Relaxed structures: CuAlSe2

A uniaxial stress strained CuAlSe2 along [110]. Positive strain is tensile. The atoms and the rest of the lattice relaxed, so that the only stress is the imposed one.

CuAlSe2 (P-4m2), relaxed in HSE06+D3 (VASP):
{"group": "P-4m2", "cell": {"a": 3.886, "c": 5.712}, "sites": [["Al", "1b", 0.5, 0.5, 0], ["Cu", "1a", 0, 0, 0], ["Se", "2g", 0, 0.5, 0.2635]]}

CuAlSe2 (P-4m2), relaxed in LDA (VASP):
{"group": "P-4m2", "cell": {"a": 3.82, "c": 5.525}, "sites": [["Al", "1b", 0.5, 0.5, 0], ["Cu", "1a", 0, 0, 0], ["Se", "2g", 0, 0.5, 0.2763]]}

CuAlSe2 (P-4m2), relaxed in sX-LDA (VASP):
{"group": "P-4m2", "cell": {"a": 3.912, "c": 5.536}, "sites": [["Al", "1b", 0.5, 0.5, 0], ["Cu", "1a", 0, 0, 0], ["Se", "2g", 0, 0.5, 0.2642]]}

CuAlSe2 (P-4m2), relaxed in vdW-DF-cx (SIESTA):
{"group": "P-4m2", "cell": {"a": 3.883, "c": 5.652}, "sites": [["Al", "1b", 0.5, 0.5, 0], ["Cu", "1a", 0, 0, 0], ["Se", "2g", 0, 0.5, 0.2779]]}

CuAlSe2 (P-4m2), -1.6% uniaxial strain along [110], relaxed in rVV10 (our DFT code):
{"group": "C222", "cell": {"a": 5.461, "b": 5.62, "c": 5.697}, "sites": [["Al", "2b", 0, 0.5, 0], ["Cu", "2a", 0, 0, 0], ["Se", "4k", 0.25, 0.25, 0.2736]]}

CuAlSe2 (P-4m2), -1.6% uniaxial strain along [110], relaxed in r2SCAN+D3(BJ) (our DFT code):
{"group": "C222", "cell": {"a": 5.375, "b": 5.522, "c": 5.675}, "sites": [["Al", "2b", 0, 0.5, 0], ["Cu", "2a", 0, 0, 0], ["Se", "4k", 0.25, 0.25, 0.2677]]}

CuAlSe2 (P-4m2), -1.6% uniaxial strain along [110], relaxed in LDA (VASP):
{"group": "C222", "cell": {"a": 5.316, "b": 5.462, "c": 5.551}, "sites": [["Al", "2b", 0, 0.5, 0], ["Cu", "2a", 0, 0, 0], ["Se", "4k", 0.25, 0.25, 0.2757]]}

CuAlSe2 (P-4m2), -1.6% uniaxial strain along [110], relaxed in vdW-DF-cx (SIESTA):
{"group": "C222", "cell": {"a": 5.404, "b": 5.557, "c": 5.671}, "sites": [["Al", "2b", 0, 0.5, 0], ["Cu", "2a", 0, 0, 0], ["Se", "4k", 0.25, 0.25, 0.2776]]}

CuAlSe2 (P-4m2), -0.8% uniaxial strain along [110], relaxed in HSE06+D3 (VASP):
{"group": "C222", "cell": {"a": 5.451, "b": 5.522, "c": 5.72}, "sites": [["Al", "2b", 0, 0.5, 0], ["Cu", "2a", 0, 0, 0], ["Se", "4k", 0.25, 0.25, 0.2635]]}

CuAlSe2 (P-4m2), -0.8% uniaxial strain along [110], relaxed in rVV10 (our DFT code):
{"group": "C222", "cell": {"a": 5.505, "b": 5.584, "c": 5.689}, "sites": [["Al", "2b", 0, 0.5, 0], ["Cu", "2a", 0, 0, 0], ["Se", "4k", 0.25, 0.25, 0.2738]]}

CuAlSe2 (P-4m2), -0.8% uniaxial strain along [110], relaxed in r2SCAN+D3(BJ) (our DFT code):
{"group": "C222", "cell": {"a": 5.418, "b": 5.492, "c": 5.664}, "sites": [["Al", "2b", 0, 0.5, 0], ["Cu", "2a", 0, 0, 0], ["Se", "4k", 0.25, 0.25, 0.2678]]}

CuAlSe2 (P-4m2), -0.8% uniaxial strain along [110], relaxed in LDA (VASP):
{"group": "C222", "cell": {"a": 5.359, "b": 5.432, "c": 5.535}, "sites": [["Al", "2b", 0, 0.5, 0], ["Cu", "2a", 0, 0, 0], ["Se", "4k", 0.25, 0.25, 0.2761]]}

CuAlSe2 (P-4m2), -0.8% uniaxial strain along [110], relaxed in vdW-DF-cx (SIESTA):
{"group": "C222", "cell": {"a": 5.448, "b": 5.522, "c": 5.661}, "sites": [["Al", "2b", 0, 0.5, 0], ["Cu", "2a", 0, 0, 0], ["Se", "4k", 0.25, 0.25, 0.2778]]}

CuAlSe2 (P-4m2), +0.8% uniaxial strain along [110], relaxed in HSE06+D3 (VASP):
{"group": "C222", "cell": {"a": 5.469, "b": 5.539, "c": 5.703}, "sites": [["Al", "2b", 0, 0.5, 0], ["Cu", "2a", 0, 0, 0], ["Se", "4k", 0.25, 0.25, 0.7366]]}

CuAlSe2 (P-4m2), +0.8% uniaxial strain along [110], relaxed in rVV10 (our DFT code):
{"group": "C222", "cell": {"a": 5.516, "b": 5.594, "c": 5.676}, "sites": [["Al", "2b", 0, 0.5, 0], ["Cu", "2a", 0, 0, 0], ["Se", "4k", 0.25, 0.25, 0.7262]]}

CuAlSe2 (P-4m2), +0.8% uniaxial strain along [110], relaxed in r2SCAN+D3(BJ) (our DFT code):
{"group": "C222", "cell": {"a": 5.433, "b": 5.506, "c": 5.648}, "sites": [["Al", "2b", 0, 0.5, 0], ["Cu", "2a", 0, 0, 0], ["Se", "4k", 0.25, 0.25, 0.7321]]}

CuAlSe2 (P-4m2), +0.8% uniaxial strain along [110], relaxed in LDA (VASP):
{"group": "C222", "cell": {"a": 5.374, "b": 5.446, "c": 5.515}, "sites": [["Al", "2b", 0, 0.5, 0], ["Cu", "2a", 0, 0, 0], ["Se", "4k", 0.25, 0.25, 0.7236]]}

CuAlSe2 (P-4m2), +0.8% uniaxial strain along [110], relaxed in vdW-DF-cx (SIESTA):
{"group": "C222", "cell": {"a": 5.466, "b": 5.535, "c": 5.648}, "sites": [["Al", "2b", 0, 0.5, 0], ["Cu", "2a", 0, 0, 0], ["Se", "4k", 0.25, 0.25, 0.7224]]}

CuAlSe2 (P-4m2), +1.6% uniaxial strain along [110], relaxed in HSE06+D3 (VASP):
{"group": "C222", "cell": {"a": 5.442, "b": 5.583, "c": 5.701}, "sites": [["Al", "2b", 0, 0.5, 0], ["Cu", "2a", 0, 0, 0], ["Se", "4k", 0.25, 0.25, 0.7368]]}

CuAlSe2 (P-4m2), +1.6% uniaxial strain along [110], relaxed in rVV10 (our DFT code):
{"group": "C222", "cell": {"a": 5.483, "b": 5.639, "c": 5.673}, "sites": [["Al", "2b", 0, 0.5, 0], ["Cu", "2a", 0, 0, 0], ["Se", "4k", 0.25, 0.25, 0.7263]]}

CuAlSe2 (P-4m2), +1.6% uniaxial strain along [110], relaxed in r2SCAN+D3(BJ) (our DFT code):
{"group": "C222", "cell": {"a": 5.404, "b": 5.549, "c": 5.643}, "sites": [["Al", "2b", 0, 0.5, 0], ["Cu", "2a", 0, 0, 0], ["Se", "4k", 0.25, 0.25, 0.7323]]}

CuAlSe2 (P-4m2), +1.6% uniaxial strain along [110], relaxed in LDA (VASP):
{"group": "C222", "cell": {"a": 5.346, "b": 5.489, "c": 5.509}, "sites": [["Al", "2b", 0, 0.5, 0], ["Cu", "2a", 0, 0, 0], ["Se", "4k", 0.25, 0.25, 0.7238]]}

CuAlSe2 (P-4m2), +1.6% uniaxial strain along [110], relaxed in sX-LDA (VASP):
{"group": "C222", "cell": {"a": 5.489, "b": 5.621, "c": 5.499}, "sites": [["Al", "2b", 0, 0.5, 0], ["Cu", "2a", 0, 0, 0], ["Se", "4k", 0.25, 0.25, 0.7353]]}

CuAlSe2 (P-4m2), +1.6% uniaxial strain along [110], relaxed in vdW-DF-cx (SIESTA):
{"group": "C222", "cell": {"a": 5.44, "b": 5.579, "c": 5.634}, "sites": [["Al", "2b", 0, 0.5, 0], ["Cu", "2a", 0, 0, 0], ["Se", "4k", 0.25, 0.25, 0.7222]]}

CuAlSe2 (P-4m2), +1.6% uniaxial strain along [110], other dimensions held, relaxed in HSE06+D3 (VASP):
{"group": "C222", "cell": {"a": 5.495, "b": 5.583, "c": 5.713}, "sites": [["Al", "2b", 0, 0.5, 0], ["Cu", "2a", 0, 0, 0], ["Se", "4k", 0.25, 0.25, 0.7386]]}

CuAlSe2 (P-4m2), +1.6% uniaxial strain along [110], other dimensions held, relaxed in rVV10 (our DFT code):
{"group": "C222", "cell": {"a": 5.55, "b": 5.639, "c": 5.682}, "sites": [["Al", "2b", 0, 0.5, 0], ["Cu", "2a", 0, 0, 0], ["Se", "4k", 0.25, 0.25, 0.7281]]}

CuAlSe2 (P-4m2), +1.6% uniaxial strain along [110], other dimensions held, relaxed in r2SCAN+D3(BJ) (our DFT code):
{"group": "C222", "cell": {"a": 5.462, "b": 5.549, "c": 5.655}, "sites": [["Al", "2b", 0, 0.5, 0], ["Cu", "2a", 0, 0, 0], ["Se", "4k", 0.25, 0.25, 0.7341]]}

CuAlSe2 (P-4m2), +1.6% uniaxial strain along [110], other dimensions held, relaxed in LDA (VASP):
{"group": "C222", "cell": {"a": 5.402, "b": 5.489, "c": 5.524}, "sites": [["Al", "2b", 0, 0.5, 0], ["Cu", "2a", 0, 0, 0], ["Se", "4k", 0.25, 0.25, 0.7258]]}

CuAlSe2 (P-4m2), +1.6% uniaxial strain along [110], other dimensions held, relaxed in vdW-DF-cx (SIESTA):
{"group": "C222", "cell": {"a": 5.491, "b": 5.579, "c": 5.654}, "sites": [["Al", "2b", 0, 0.5, 0], ["Cu", "2a", 0, 0, 0], ["Se", "4k", 0.25, 0.25, 0.7241]]}
